Hf3W3Zr2C4 (P3m1)

Hf3W3Zr2C4 was derived from Hf3W3Al2C4 (P3m1; itself made from Ta3AlC2 by substitution) by replacing Al by Zr.

How was it computed?
VASP relaxed the cell in PBEsol, with PBE PAW potentials (C, Zr_sv, Hf_pv, W_sv), a 520 eV cutoff, Gaussian smearing of 0.1 eV. A copy was also relaxed with the machine-learned potential SevenNet-l3i5.

Computing times, on virtual CPUs of a shared server
Method | k-points | One run
PBEsol (VASP) | 12×12×2 | 3.7 min on 4 CPUs
SCAN (VASP) | 12×12×2 | 33 min on 4 CPUs
SevenNet-l3i5 | n/a | under 1 s on 1 CPU
One run is the wall time to compute the 12-atom cell from scratch, at fixed geometry with those k-points, plus any analysis of its bands, orbitals and charges, which differs between methods.

The density of states is a broadened average over interpolated bands, and can be 20% or more from the value at the Fermi level itself. The formation energy's elemental references include diamond-cubic C.

Where are the atoms?
Trigonal, P3m1 (No. 156), with a = 3.143 Å, c = 20.366 Å
C 1c (2/3, 1/3, 0.5544), 1c (2/3, 1/3, 0.9415), 1b (1/3, 2/3, 0.4312), 1b (1/3, 2/3, 0.0635)
Zr 1a (0, 0, 0.7485), 1a (0, 0, 0.2559)
Hf 1b (1/3, 2/3, 0.8805), 1b (1/3, 2/3, 0.6199), 1c (2/3, 1/3, 0.1256)
W 1c (2/3, 1/3, 0.3814), 1a (0, 0, 0.4950), 1a (0, 0, 0.0027)

What is known of its stability?
At 0 K, SevenNet-l3i5 finds it unstable, with imaginary vibration at the zone centre (down to 82i cm⁻¹).

What does the calculation predict?
Method | Formation energy (eV/atom) | Volume per atom (Å³) | Density of states within 0.4 eV of E_F (states/eV per atom)
PBEsol | −0.267 | 14.52 | 0.66
SevenNet-l3i5 | −0.217 | 15.45 | n/a

It has no band gap in PBEsol, and the states at the Fermi level are mainly Zr d, W d and Hf d.